Crystal record: Ti2WC2Si (P-6m2)

Ti2WC2Si was modelled from Ti2MoC2Si (P-6m2; itself made from Ti3C2Si by substitution) by replacing Mo by W.

How was it computed?
Our DFT code relaxed the cell in r2SCAN, with our DFT code's soft PAW datasets, plane waves to 500 eV, Gaussian smearing of 0.1 eV. A copy was also relaxed with the hybrid HSE06 (our DFT code).

Computing times, on virtual CPUs of a shared AMD EPYC server
Method | k-points | One run
r2SCAN (our DFT code) | 13×13×2 | 77 s on 1 CPU
MS-B86bl (VASP) | 13×13×2 | not given
r2SCAN+D3(BJ)-ATM (our DFT code) | 13×13×2 | 48 s on 1 CPU
HSE06 (our DFT code) | 12×12×2 | 54 s on 6 CPUs
One run is the wall time to compute the 12-atom cell from scratch, at fixed geometry with those k-points, plus any analysis of its bands, orbitals and charges, which differs between methods.

The formation energy's elemental references include diamond-cubic C. The resistivity is only the part that phonons cause in a perfect, ordered crystal, by the Boltzmann equation with harmonic phonons and no thermal expansion. In tests, half of 74 compounds measured 1.1 to 2 times r2SCAN's value, or 1.2 to 2.1 times PBEsol's, in part from their defects. A quarter measured more, carbides often several times as much, and a few about a third less than was computed. Spin-orbit coupling is left out, and can matter with W: in tests with Ta, W, Re, Ir and Pt, leaving it out put the resistivity 4 to 36% low. The mean over directions is the inverse of the mean conductivity, and is near a polycrystal's value. HSE06 tends to make a metal's bands too wide and its moments too large, so a GGA is often nearer to measurement.

Where are the atoms?
The crystal is hexagonal (P-6m2). Its primitive cell in fractional coordinates:
a, b, c = 3.083, 3.083, 17.345 Å; α, β, γ = 90°, 90°, 120°
C 0.3333 0.6667 0.1742
C 0.6667 0.3333 0.6794
C 0.3333 0.6667 0.8258
C 0.6667 0.3333 0.3206
Si 0 0 0.5
Si 0 0 0
Ti 0.3333 0.6667 0.6159
Ti 0.3333 0.6667 0.3841
Ti 0 0 0.2453
Ti 0 0 0.7547
W 0.6667 0.3333 0.1073
W 0.6667 0.3333 0.8927

What is known of its stability?
At 0 K, r2SCAN finds no imaginary vibration in a supercell of 600 atoms.

What does the calculation predict?
Property | r2SCAN | HSE06
Formation energy (eV/atom) | −0.681 | −0.676
Volume per atom (Å³) | 11.90 | 11.73
Resistivity from phonons at 300 K (mean over directions), in μΩ cm | 46.2 | n/a

It has no band gap in r2SCAN, and the states at the Fermi level are mainly Ti d and W d. It has none in HSE06 either.